KBa3V4O12 (Pmmm)

The starting structure is that of KBa3Bi4O12 (Pmm2), with Bi replaced by V.

Method
VASP relaxed the atoms and the lattice in PBE+U, with PBE PAW potentials (O, K_sv, V_pv, Ba_sv_GW), a 520 eV cutoff, Gaussian smearing of 0.05 eV, U = 3.25 eV on V d and 4×3×4 k-points along the computed cell's own vectors. r2SCAN was run once at that geometry, with no U, from the same starting spins. The spins are collinear and spin–orbit coupling is left out, so no moment has an orbital part. An atom's moment is the part within a sphere round it, so the atoms' moments needn't add up to the cell's. In a test, such moments on V to Ni lay typically 0.2 to 0.4 μB from measured ordered moments. In a test, a search of spin orders like the one below ended with antiparallel spins for three in four known antiferromagnets, and with parallel ones for seven in eight ferromagnets.

Computing times, on virtual CPUs of a shared Intel Xeon server
Method | k-points | Work | Runs | Total CPU time
PBE+U (VASP) | 4×3×4 | 1 cell of 20 atoms, relaxed | 10 | 9.1 h
r2SCAN (VASP) | 4×3×4 | 1 cell of 20 atoms, fixed geometry | 1 | 46 min
A total includes any relaxation, mostly from another method's geometry, and further runs for band edges, spin states, other properties or references, whose cells and meshes can differ.

A machine-learned potential finds that the relaxed structure, once disturbed, distorts and gains about 24 meV per atom or more. The relaxed crystal lies within 0.1 Å of the higher symmetry P4/mmm. In a test of crystals so near a higher symmetry, about one in twenty had stopped over 1 meV per atom short of its minimum. In a metal, r2SCAN tends to overstate moments. The PBE+U formation energy is against the pure elements, each relaxed by the same method but with no U on V. It includes the fitted corrections of Wang et al. (2021) that the Materials Project uses: −0.687 eV for each O and −1.700 eV for each V. In a test on known compounds, such values lay typically 0.05 eV per atom from measured enthalpies, and over 0.18 in one case of ten. It doesn't show whether the crystal is stable against other compounds.

Structure
The crystal is orthorhombic, Pmmm (No. 47), with a = 5.631 Å, b = 5.638 Å, c = 7.839 Å. These and the sites are of the conventional cell, and the computed one has 20 atoms.

Element | Site | Position | Spin moment in PBE+U (μB) | Spin moment in r2SCAN (μB)
O | 1a | 0, 0, 0 | −0.07 | −0.06
O | 1h | 1/2, 1/2, 1/2 | −0.07 | −0.05
O | 1c | 0, 0, 1/2 | −0.10 | −0.12
O | 1f | 1/2, 1/2, 0 | −0.04 | −0.02
O | 8A | 0.2544, 0.2581, 0.2493 | −0.04 | −0.05
K | 1d | 1/2, 0, 1/2 | 0.00 | 0.00
V | 2q | 0, 0, 0.2539 | 1.24 | 1.17
V | 2t | 1/2, 1/2, 0.2538 | 0.49 | 0.55
Ba | 1e | 0, 1/2, 0 | 0.00 | 0.00
Ba | 1b | 1/2, 0, 0 | 0.00 | 0.00
Ba | 1g | 0, 1/2, 1/2 | 0.00 | 0.00

Results
Net spin moment of the 20-atom cell: PBE+U gives 3.00 μB, r2SCAN gives 2.99 μB
Formation energy: PBE+U gives −2.704 eV/atom
Volume: PBE+U gives 12.44 Å³ per atom

In PBE+U the state given has parallel spins, and no gap or one of under 0.1 eV. Its spins started with sizes of 3 μB on V. The crystal was first relaxed from a start with parallel spins, and two other patterns of signs were then tried at that geometry. The first state is the one given. The nearest other had antiparallel spins that cancel, and lay 45 meV per atom of V above it. An order that wasn't tried may lie lower. The relaxation kept the symmetry of the atoms and their starting spins. Any distortions of under 0.02 Å were then averaged out. The crystal started in the space group Pmm2 and ended in Pmmm.